Magnetic moments of Cs2RbVF6 (P-1)

The starting structure is that of Rb3CeF6 (Fm-3m), with Ce replaced by V, and the Rb on one of its sites replaced by Cs.

VASP relaxed the atoms and the lattice in PBE+U, with PBE PAW potentials (F, V_pv, Rb_sv, Cs_sv), a 520 eV cutoff, Gaussian smearing of 0.05 eV, U = 3.25 eV on V d and 4×4×4 k-points along the computed cell's own vectors. r2SCAN was run once at that geometry, with no U, from the same starting spins. The spins are collinear and spin–orbit coupling is left out, so no moment has an orbital part. An atom's moment is the part within a sphere round it, so the atoms' moments needn't add up to the cell's. In a test, such moments on V to Ni lay typically 0.2 to 0.4 μB from measured ordered moments. In a test, a search of spin orders like the one below ended with antiparallel spins for three in four known antiferromagnets, and with parallel ones for seven in eight ferromagnets.

Computing times, on virtual CPUs of a shared Intel Xeon server
Method | k-points | Work | Runs | Total CPU time
PBE+U (VASP) | 4×4×4 | 1 cell of 10 atoms, relaxed | 12 | 5.9 h
r2SCAN (VASP) | 4×4×4 | 1 cell of 10 atoms, fixed geometry | 1 | 74 min
A total includes any relaxation, mostly from another method's geometry, and further runs for band edges, spin states, other properties or references, whose cells and meshes can differ.

The relaxed crystal lies within 0.1 Å of the higher symmetry Fm-3m. In a test of crystals so near a higher symmetry, about one in twenty had stopped over 1 meV per atom short of its minimum. The PBE+U formation energy is against the pure elements, each relaxed by the same method but with no U on V. It includes the fitted corrections of Wang et al. (2021) that the Materials Project uses: −0.462 eV for each F and −1.700 eV for each V. In a test on known compounds, such values lay typically 0.05 eV per atom from measured enthalpies, and over 0.18 in one case of ten. It doesn't show whether the crystal is stable against other compounds.

Net spin moment of the 10-atom cell: PBE+U gives 2.00 μB, r2SCAN gives 2.00 μB
Formation energy: PBE+U gives −3.177 eV/atom
Volume: PBE+U gives 20.85 Å³ per atom

In PBE+U the state given has parallel spins, and a gap at the computed k-points. Its spins started with sizes of 3 μB on V. The crystal was first relaxed from a start with parallel spins, and two other patterns of signs were then tried at that geometry. The first state was taken further. The nearest other had antiparallel spins that cancel, and lay within 1 meV per atom of V of it, above or below. So small a difference leaves the true order open. While the symmetry was kept, the lowest of these states had partly filled d levels and no gap. So it was relaxed again with no symmetry, which lets the d orbitals fill otherwise. That lowered it by 85 meV per atom, and gave the structure and values here. The orders weren't compared again. Any distortions of under 0.02 Å were then averaged out. The crystal started in the space group Fm-3m and ended in P-1. That change may belong to this one state at 0 K, and need not be seen in a sample.

The crystal is triclinic (P-1). Its 10-atom cell in JSON:
{"lattice_angstrom": [[-0.0003, 4.6937, 4.6943], [4.6938, 0.0002, 4.6938], [4.7195, 4.7189, -0.0256]], "species": ["F", "F", "F", "F", "F", "F", "V", "Rb", "Cs", "Cs"], "fractional": [[0.7889, 0.7865, 0.2143], [0.213, 0.7926, 0.2065], [0.7862, 0.2124, 0.2118], [0.2043, 0.2161, 0.7863], [0.7801, 0.21, 0.7942], [0.207, 0.7902, 0.7889], [0.9966, 0.0013, 0.0003], [0.4966, 0.5013, 0.5003], [0.7453, 0.7501, 0.7539], [0.2479, 0.2525, 0.2468]]}

Spin moments in μB, in the same order of atoms:
PBE+U: 0.00 0.00 0.00 0.00 0.00 0.00 1.89 0.00 0.00 0.00
r2SCAN: 0.01 0.01 0.01 0.01 0.01 0.01 1.85 0.00 0.00 0.00